Relaxed structures: ZnSnO3

In ZnSnO3, one O atom in 24 was replaced by C, Si or Ge. All runs used one cell of 40 atoms, in which the atoms and the lattice relaxed.

C substituting for O in ZnSnO3 (R3c), 1 in 24, spin-polarized, relaxed in HSE06:
40
Lattice="-5.2681 3.0286 -4.6776 5.3236 3.0417 -4.732 0.0164 -6.0772 -4.7093" pbc="T T T"
Zn -2.578 -1.518 -11.726
O 0.847 -1.634 -11.182
O -1.732 0.182 -11.111
O 1.065 1.465 -11.14
Sn 0.11 -0.012 -10.161
Zn 5.308 -3.028 -9.434
Zn -2.579 1.484 -9.379
O 1.956 -3.14 -8.793
C -0.864 -1.38 -8.784
O 4.47 -1.338 -8.778
O 1.696 -0.034 -8.777
O 1.839 3.186 -8.771
O -3.411 -3.18 -8.738
O -3.677 -0.055 -8.747
O -0.684 1.392 -8.733
O -0.994 4.481 -8.747
Sn 2.676 -1.507 -7.79
Sn 0.062 3.038 -7.793
Sn -2.676 -1.548 -7.719
Zn -0.013 0.031 -7.013
O 1.03 -1.578 -6.463
O 0.787 -4.645 -6.422
O 3.424 -0.106 -6.416
O -4.396 1.679 -6.389
O 0.894 1.693 -6.385
O -1.549 2.967 -6.384
O 3.752 2.953 -6.418
O -1.796 -2.894 -6.333
O -1.894 -0.094 -6.347
Sn 0.017 -3.032 -5.426
Sn -2.637 1.529 -5.379
Sn 2.696 1.506 -5.422
Zn 0.078 2.961 -4.808
Zn -2.583 -1.511 -4.664
O 1.818 0.16 -4.067
O -0.701 -1.61 -4.043
O -1.016 1.463 -4.03
Sn 0.043 0.009 -3.056
Zn -0.023 -3.011 -2.389
Zn -2.602 1.491 -2.327

C substituting for O in ZnSnO3 (R3c), 1 in 24, spin-polarized, relaxed in PBEsol:
40
Lattice="-5.2821 3.0402 -4.6735 5.3278 3.0501 -4.7186 0.0143 -6.0897 -4.6957" pbc="T T T"
Zn -2.595 -1.513 -11.726
O 0.861 -1.653 -11.141
O -1.77 0.182 -11.077
O 1.072 1.491 -11.109
Sn 0.096 -0.007 -10.152
Zn -2.597 1.495 -9.388
O 1.924 -3.157 -8.761
O -3.443 -3.198 -8.711
C -0.796 -1.383 -8.72
O 4.496 -1.35 -8.746
O -3.689 -0.029 -8.722
O 1.688 0.008 -8.732
O -0.717 1.4 -8.715
O 1.856 3.189 -8.742
O -1.02 4.525 -8.714
Sn 2.677 -1.505 -7.787
Sn 0.052 3.053 -7.787
Sn -2.665 -1.55 -7.736
Zn -0.022 0.017 -7.078
O 0.802 -4.672 -6.395
O 1.039 -1.553 -6.431
O 3.448 -0.122 -6.386
O -4.437 1.677 -6.366
O 0.844 1.681 -6.353
O -1.558 3.01 -6.356
O 3.751 2.983 -6.391
O -1.827 -2.907 -6.304
O -1.881 -0.105 -6.328
Sn 0.014 -3.039 -5.426
Sn -2.647 1.535 -5.386
Sn 2.682 1.509 -5.428
Zn 0.05 2.999 -4.788
Zn -2.591 -1.508 -4.688
Zn 5.295 3.052 -4.728
O -0.726 -1.63 -4.024
O 1.842 0.152 -4.042
O -1.032 1.498 -4.001
Sn 0.038 0.007 -3.065
Zn -0.014 -3.027 -2.389
Zn -2.605 1.497 -2.341

C substituting for O in ZnSnO3 (R3c), 1 in 24, spin-polarized, relaxed in r2SCAN:
40
Lattice="-5.2732 3.0325 -4.6769 5.3247 3.0453 -4.7268 0.0147 -6.0819 -4.7046" pbc="T T T"
Zn -2.586 -1.517 -11.725
O 0.853 -1.639 -11.171
O -1.747 0.178 -11.101
O 1.065 1.475 -11.129
Sn 0.102 -0.011 -10.156
Zn 5.308 -3.03 -9.426
Zn -2.589 1.49 -9.38
O 1.939 -3.143 -8.784
C -0.836 -1.394 -8.764
O 4.479 -1.345 -8.767
O 1.691 -0.016 -8.757
O 1.845 3.184 -8.764
O -3.425 -3.186 -8.731
O -3.679 -0.044 -8.738
O -0.7 1.397 -8.73
O -1.002 4.499 -8.738
Sn 2.676 -1.506 -7.786
Sn 0.058 3.044 -7.792
Sn -2.671 -1.549 -7.725
Zn -0.015 0.025 -7.039
O 0.793 -4.653 -6.413
O 1.033 -1.566 -6.448
O 3.435 -0.11 -6.406
O -4.412 1.675 -6.383
O 0.873 1.688 -6.374
O -1.555 2.982 -6.379
O 3.749 2.967 -6.41
O -1.81 -2.901 -6.32
O -1.885 -0.097 -6.344
Sn 0.016 -3.034 -5.423
Sn -2.641 1.53 -5.382
Sn 2.69 1.509 -5.424
Zn 0.066 2.977 -4.801
Zn -2.587 -1.512 -4.672
O 1.827 0.157 -4.058
O -0.713 -1.616 -4.037
O -1.02 1.478 -4.022
Sn 0.04 0.009 -3.058
Zn -0.018 -3.018 -2.384
Zn -2.604 1.495 -2.33

Si substituting for O in ZnSnO3 (R3c), 1 in 24, relaxed in HSE06 (doubtful: the cells may differ in a second way, such as a distortion that only some of them made, so their differences needn't come from the stated change):
40
Lattice="-5.3339 3.0332 -4.6398 5.4533 3.0392 -4.7706 0.0544 -6.2229 -4.8034" pbc="T T T"
Zn -2.589 -1.543 -11.681
O 0.991 -1.636 -11.401
O 1.118 1.396 -11.233
O -1.793 0.199 -11.089
Sn 0.275 -0.117 -10.175
Zn -2.42 1.383 -9.327
O -3.45 -3.24 -8.92
O 4.682 -1.495 -8.873
O -3.701 -0.104 -8.941
O 2.016 -0.078 -8.925
O 2.268 -3.382 -8.811
O 1.91 3.215 -8.761
O -0.882 4.45 -8.84
O -0.575 1.424 -8.6
Si -0.406 -1.814 -8.434
Sn 2.873 -1.59 -7.953
Sn -2.785 -1.626 -7.793
Sn 0.117 3.13 -7.737
Zn 5.4 -0.035 -7.148
Zn 2.845 4.447 -7.078
O 0.585 -1.596 -7.003
Zn -0.2 0.294 -6.871
O 0.794 -4.763 -6.601
O 3.506 -0.194 -6.492
O 3.895 2.863 -6.476
O -1.786 -3.132 -6.442
O -4.435 1.604 -6.432
O -1.634 3.017 -6.439
O -2.033 -0.099 -6.313
O 0.992 1.745 -6.334
Sn -0.03 -3.183 -5.498
Sn 2.846 1.42 -5.441
Sn -2.697 1.577 -5.363
Zn 5.394 3.037 -4.8
Zn 0.249 2.61 -4.691
Zn -2.57 -1.423 -4.63
O 1.82 0.017 -4.255
O -0.672 -1.731 -4.11
O -1.032 1.212 -4.12
Sn 0.098 -0.1 -3.101

Si substituting for O in ZnSnO3 (R3c), 1 in 24, relaxed in PBEsol (doubtful: the cells may differ in a second way, such as a distortion that only some of them made, so their differences needn't come from the stated change):
40
Lattice="-5.3554 3.0511 -4.6443 5.455 3.0358 -4.7659 0.0627 -6.2357 -4.8018" pbc="T T T"
O 1.022 -1.677 -11.369
O 1.117 1.428 -11.214
O -1.823 0.19 -11.085
Sn 0.255 -0.121 -10.192
Zn -2.428 1.4 -9.356
O -3.481 -3.255 -8.902
O 4.702 -1.51 -8.851
O -3.72 -0.054 -8.927
O 1.996 -0.058 -8.916
O 2.228 -3.408 -8.805
O 1.923 3.211 -8.756
O -0.918 4.505 -8.802
O -0.596 1.405 -8.606
Si -0.413 -1.837 -8.415
Sn 2.861 -1.597 -7.957
Sn -2.807 -1.606 -7.814
Sn 0.107 3.138 -7.754
Zn 5.401 -0.05 -7.158
Zn 2.761 -4.598 -7.056
O 0.599 -1.594 -6.999
Zn -0.207 0.289 -6.892
O 0.824 -4.794 -6.575
O -1.78 -3.135 -6.467
O 3.527 -0.226 -6.461
O 3.9 2.885 -6.459
O -4.477 1.604 -6.42
O -1.638 3.05 -6.428
O -2.021 -0.107 -6.305
O 0.97 1.726 -6.339
Sn -0.024 -3.189 -5.497
Sn 2.844 1.418 -5.445
Sn -2.711 1.591 -5.374
Zn 5.396 3.044 -4.82
Zn -2.583 -1.422 -4.658
Zn 0.238 2.636 -4.725
O 1.841 -0.003 -4.248
O -0.701 -1.741 -4.098
O -1.038 1.261 -4.099
Sn 0.1 -0.098 -3.11
Zn -2.604 1.419 -2.33

Si substituting for O in ZnSnO3 (R3c), 1 in 24, relaxed in r2SCAN (doubtful: the cells may differ in a second way, such as a distortion that only some of them made, so their differences needn't come from the stated change):
40
Lattice="-5.3351 3.0424 -4.6393 5.4551 3.0518 -4.7685 0.0519 -6.2236 -4.7882" pbc="T T T"
Zn -2.586 -1.531 -11.672
O 0.999 -1.617 -11.385
O 1.125 1.43 -11.21
O -1.796 0.207 -11.067
Sn 0.264 -0.089 -10.166
Zn -2.429 1.395 -9.313
O -3.464 -3.236 -8.903
O 4.684 -1.484 -8.853
O -3.704 -0.084 -8.915
O 1.999 -0.044 -8.893
O 2.255 -3.381 -8.792
O 1.918 3.226 -8.758
O -0.885 4.481 -8.826
O -0.58 1.43 -8.607
Si -0.399 -1.801 -8.433
Sn 2.862 -1.576 -7.935
Sn -2.779 -1.622 -7.781
Sn 0.118 3.146 -7.737
Zn 5.407 -0.028 -7.151
Zn 2.847 4.465 -7.076
O 0.599 -1.594 -6.993
Zn -0.191 0.299 -6.874
O 0.803 -4.762 -6.586
O 3.522 -0.19 -6.479
O 3.898 2.889 -6.467
O -1.807 -3.128 -6.414
O -4.443 1.606 -6.427
O -1.637 3.034 -6.444
O -2.017 -0.096 -6.312
O 0.983 1.753 -6.33
Sn -0.029 -3.179 -5.489
Sn 2.848 1.429 -5.442
Sn -2.697 1.584 -5.364
Zn 5.392 3.052 -4.793
Zn 0.246 2.623 -4.686
Zn -2.577 -1.426 -4.635
O 1.823 0.014 -4.258
O -0.685 -1.727 -4.105
O -1.033 1.234 -4.111
Sn 0.097 -0.097 -3.1

Ge substituting for O in ZnSnO3 (R3c), 1 in 24, relaxed in HSE06 (doubtful: the cells may differ in a second way, such as a distortion that only some of them made, so their differences needn't come from the stated change):
40
Lattice="-5.3247 3.0506 -4.6484 5.453 3.0591 -4.7878 0.0567 -6.2108 -4.7841" pbc="T T T"
Zn -2.564 -1.505 -11.684
O 1.003 -1.583 -11.404
O 1.106 1.471 -11.25
O -1.774 0.245 -11.097
Sn 0.279 -0.03 -10.21
Zn 5.428 -3.132 -9.55
Zn -2.428 1.41 -9.314
O -3.452 -3.203 -8.913
O 4.643 -1.431 -8.884
O -3.698 -0.08 -8.926
O 1.983 -0.022 -8.922
O 2.274 -3.362 -8.81
O 1.919 3.248 -8.776
O -0.87 4.482 -8.838
Ge -0.466 -1.812 -8.587
O -0.567 1.448 -8.623
Sn 2.818 -1.551 -7.933
Sn -2.795 -1.597 -7.755
Sn 0.128 3.15 -7.739
Zn 5.38 0.001 -7.222
Zn 2.856 4.479 -7.085
O 0.686 -1.601 -6.963
Zn -0.15 0.261 -6.908
O 0.805 -4.728 -6.601
O 3.51 -0.163 -6.507
O 3.909 2.894 -6.471
O -1.808 -3.083 -6.415
O -4.416 1.614 -6.444
O 1.012 1.748 -6.361
O -1.627 3.036 -6.446
O -2 -0.081 -6.321
Sn -0.018 -3.142 -5.518
Sn 2.87 1.434 -5.453
Sn -2.691 1.59 -5.366
Zn 0.311 2.517 -4.671
Zn -2.556 -1.411 -4.601
O 1.821 0.043 -4.253
O -0.663 -1.706 -4.104
O -1.042 1.22 -4.09
Sn 0.108 -0.093 -3.077

Ge substituting for O in ZnSnO3 (R3c), 1 in 24, relaxed in PBEsol (doubtful: the cells may differ in a second way, such as a distortion that only some of them made, so their differences needn't come from the stated change):
40
Lattice="-5.3469 3.068 -4.6492 5.4593 3.0583 -4.782 0.0646 -6.2237 -4.7789" pbc="T T T"
Zn -2.568 -1.505 -11.693
O 1.036 -1.619 -11.364
O 1.109 1.511 -11.223
O -1.805 0.24 -11.086
Sn 0.264 -0.026 -10.226
Zn 5.444 -3.133 -9.567
Zn -2.436 1.423 -9.336
O -3.483 -3.217 -8.89
O 4.666 -1.441 -8.864
O -3.72 -0.033 -8.909
O 1.961 0.003 -8.899
O 2.245 -3.391 -8.795
O 1.936 3.245 -8.765
O -0.897 4.536 -8.796
Ge -0.471 -1.83 -8.583
O -0.589 1.43 -8.618
Sn 2.812 -1.555 -7.935
Sn -2.814 -1.579 -7.77
Sn 0.122 3.159 -7.747
Zn 5.387 -0.009 -7.232
O 0.693 -1.596 -6.956
Zn -0.151 0.254 -6.927
O 0.835 -4.757 -6.572
O 3.539 -0.195 -6.474
O -1.821 -3.085 -6.419
O -4.458 1.613 -6.427
O 0.998 1.73 -6.363
O 3.92 2.92 -6.45
O -1.631 3.072 -6.426
O -1.985 -0.088 -6.31
Sn -0.014 -3.143 -5.522
Sn 2.876 1.43 -5.455
Sn -2.705 1.602 -5.373
Zn 0.305 2.525 -4.695
Zn -2.57 -1.412 -4.627
O 1.844 0.021 -4.247
O -0.691 -1.714 -4.091
O -1.05 1.267 -4.063
Sn 0.112 -0.092 -3.084
Zn -2.595 1.429 -2.314

Ge substituting for O in ZnSnO3 (R3c), 1 in 24, relaxed in r2SCAN (doubtful: the cells may differ in a second way, such as a distortion that only some of them made, so their differences needn't come from the stated change):
40
Lattice="-5.3283 3.0597 -4.6471 5.4553 3.0696 -4.7841 0.0551 -6.2118 -4.7694" pbc="T T T"
Zn -2.562 -1.494 -11.672
O 1.013 -1.567 -11.385
O 1.11 1.505 -11.226
O -1.779 0.251 -11.076
Sn 0.269 -0.004 -10.2
Zn 5.427 -3.12 -9.53
Zn -2.437 1.423 -9.303
O -3.466 -3.199 -8.894
O 4.646 -1.423 -8.867
O -3.702 -0.059 -8.904
O 1.968 0.008 -8.891
O 2.262 -3.364 -8.79
O 1.926 3.255 -8.77
O -0.873 4.51 -8.823
Ge -0.468 -1.802 -8.592
O -0.575 1.453 -8.624
Sn 2.809 -1.541 -7.917
Sn -2.793 -1.59 -7.745
Sn 0.129 3.163 -7.734
Zn 5.385 0.008 -7.219
Zn 2.859 4.495 -7.082
O 0.699 -1.596 -6.946
Zn -0.14 0.262 -6.912
O 0.815 -4.728 -6.585
O 3.525 -0.163 -6.492
O 3.912 2.918 -6.46
O -1.827 -3.077 -6.392
O -4.427 1.616 -6.435
O 1.003 1.753 -6.354
O -1.63 3.054 -6.445
O -1.985 -0.078 -6.319
Sn -0.017 -3.137 -5.511
Sn 2.872 1.442 -5.451
Sn -2.692 1.595 -5.366
Zn 0.308 2.526 -4.661
Zn -2.563 -1.414 -4.604
O 1.826 0.038 -4.252
O -0.677 -1.704 -4.096
O -1.046 1.24 -4.078
Sn 0.107 -0.09 -3.074
